Relaxed structures: MgAl2O4

In MgAl2O4, one Al atom in 8 (4-fold site) was replaced by Si, Sn or Hg. All runs used one cell of 28 atoms, in which the atoms and the lattice relaxed.

Si substituting for Al (4-fold site) in MgAl2O4 (R3m), 1 in 8, spin-polarized, relaxed in PBEsol (VASP):
28
Lattice="-5.6794 0 0 -2.8397 4.9185 0 2.8397 1.6395 -9.6915" pbc="T T T"
Mg -2.84 1.64 -9.613
Mg -2.84 4.919 -9.059
O -2.84 3.152 -8.304
O -4.37 5.802 -8.304
O -1.31 5.802 -8.304
O 0 3.279 -8.073
Al -4.235 2.445 -7.252
Al -1.444 2.445 -7.252
Al -5.679 4.947 -7.252
O -2.84 1.64 -6.225
O 0 1.68 -6.08
O -4.295 4.078 -6.08
O -1.384 4.078 -6.08
Al -2.84 4.919 -5.491
Mg 0 3.279 -4.85
Mg -2.84 1.64 -4.287
O -4.364 2.519 -3.5
O -1.316 2.519 -3.5
O -5.679 4.798 -3.5
O -2.84 4.919 -3.528
Al 0 1.694 -2.512
Al -4.307 4.071 -2.512
Al -1.373 4.071 -2.512
O -4.283 0.806 -1.403
O -1.397 0.806 -1.403
O -5.679 3.279 -1.413
O -2.84 3.306 -1.403
Si -2.84 1.64 -0.834

Sn substituting for Al (4-fold site) in MgAl2O4 (R3m), 1 in 8, spin-polarized, relaxed in PBEsol (VASP):
28
Lattice="-5.7704 0 0 -2.8852 4.9973 0 2.8852 1.6658 -9.6418" pbc="T T T"
Mg -2.885 1.666 -9.609
Mg -2.885 4.997 -8.991
O -2.885 3.19 -8.258
O -4.45 5.901 -8.258
O -1.32 5.901 -8.258
O 0 3.332 -8.048
Al -4.285 2.474 -7.186
Al -1.485 2.474 -7.186
Al -5.77 5.046 -7.186
O -2.885 1.666 -6.163
O 0 1.713 -6.088
O -4.369 4.141 -6.088
O -1.401 4.141 -6.088
Al -2.885 4.997 -5.485
Mg -5.77 3.332 -4.811
Mg -2.885 1.666 -4.189
O -2.885 4.997 -3.632
O -4.444 2.566 -3.48
O -1.326 2.566 -3.48
O -5.77 4.863 -3.48
Al 0 1.704 -2.502
Al -4.361 4.145 -2.502
Al -1.41 4.145 -2.502
O -4.51 0.728 -1.443
O -1.261 0.728 -1.443
O -5.77 3.332 -1.384
O -2.885 3.542 -1.443
Sn -2.885 1.666 -0.621

Hg substituting for Al (4-fold site) in MgAl2O4 (R3m), 1 in 8, spin-polarized, relaxed in PBEsol (VASP):
28
Lattice="-5.7646 0 0 -2.8823 4.9923 0 2.8823 1.6641 -9.6853" pbc="T T T"
Mg -2.882 1.664 -9.629
Mg -2.882 4.992 -9.055
O -2.882 3.191 -8.287
O -4.443 5.893 -8.287
O -1.322 5.893 -8.287
O 0 3.328 -8.053
Al -4.281 2.472 -7.214
Al -1.484 2.472 -7.214
Al -5.765 5.041 -7.214
O -2.882 1.664 -6.186
O 0 1.714 -6.114
O -4.366 4.136 -6.114
O -1.398 4.136 -6.114
Al -2.882 4.992 -5.52
Mg -5.765 3.328 -4.841
Mg -2.882 1.664 -4.2
O -2.882 4.992 -3.682
O -4.442 2.565 -3.502
O -1.323 2.565 -3.502
O -5.765 4.855 -3.502
Al 0 1.703 -2.524
Al -4.357 4.141 -2.524
Al -1.408 4.141 -2.524
O -4.551 0.701 -1.481
O -1.213 0.701 -1.481
O -2.882 3.591 -1.481
O -5.765 3.328 -1.409
Hg -2.882 1.664 -0.501
